NbMo4Co (F-43m)

NbMo4Co was modelled from NbFe4Co (F-43m) by replacing Fe by Mo.

How was it computed?
Structure relaxed by PBEsol in a DFT program. Relaxed separately: the hybrid HSE06, the machine-learned potential PET-OMat-S and r2SCAN.

Computing times, on virtual CPUs of a shared Intel Xeon server
Method | k-points | One run
PBEsol | 10×10×10 | 90 s on 1 CPU
r2SCAN | 10×10×10 | 1.9 min on 1 CPU
HSE06 | 8×8×8 | 87 s on 12 CPUs
PET-OMat-S | n/a | under 1 s on 1 CPU
PBEsol+DMFT (w2dynamics) | 14×14×14 | not given
One run is the wall time to compute the 6-atom cell from scratch, at fixed geometry with those k-points, plus any analysis of its bands, orbitals and charges, which differs between methods. DMFT's k-points and times are for primitive cells, which can have fewer atoms, and one run covers its bands and all the iterations of its loop.

HSE06 tends to make a metal's bands too wide and its moments too large, so a GGA is often nearer to measurement. The density of states is a broadened average over interpolated bands, and can be 20% or more from the value at the Fermi level itself. Bulk NbMo4Co was computed with parallel spins. At its relaxed geometry under PBEsol, the lower of two antiparallel starts ends about 60 meV per magnetic atom lower, so the moment, gap and stability given are not the ground state's.

Where are the atoms?
The crystal is cubic (F-43m). Its primitive cell in extended XYZ format, in Å:
6
Lattice="0 3.6246 3.6246 3.6246 0 3.6246 3.6246 3.6246 0" pbc="T T T"
Mo 4.532 2.717 4.532
Mo 4.532 4.532 2.717
Mo 2.717 2.717 2.717
Mo 2.717 4.532 4.532
Co 5.437 5.437 5.437
Nb 0 0 0

What does the calculation predict?
Property | PBEsol | HSE06 | PET-OMat-S | r2SCAN
Formation energy (eV/atom) | 0.431 | n/a | 0.418 | n/a
Spin moment per atom (μB) | 0.36 | 0.54 | n/a | 0.56
Volume per atom (Å³) | 15.87 | n/a | 16.48 | n/a
Bulk modulus (GPa) | 209 | n/a | 186 | n/a
Density of states at E_F (states/eV per atom) | 1.60 | 0.51 | n/a | 0.77
Shear modulus (GPa) | 57 | n/a | 42 | n/a

It has no band gap in PBEsol, and the states at the Fermi level are mainly Mo d and Co d. It has none in HSE06 either. Dynamical mean-field theory (PBEsol+DMFT in w2dynamics; U = 7.3 eV and J = 0.88 eV on Co d; U = 3.2 eV and J = 0.53 eV on Mo d; U = 3 eV and J = 0.48 eV on Nb d) describes the paramagnet at 600 K. Such results depend on U and J. The paramagnet is a Fermi liquid. It has a mass enhancement of 1.5 and unscreened d moments of up to 0.9 μB.

What is known of its stability?
At 0 K, PBEsol finds no imaginary vibration at the zone centre, though r2SCAN finds it unstable in this magnetic order. In PBEsol it is unstable against its elements.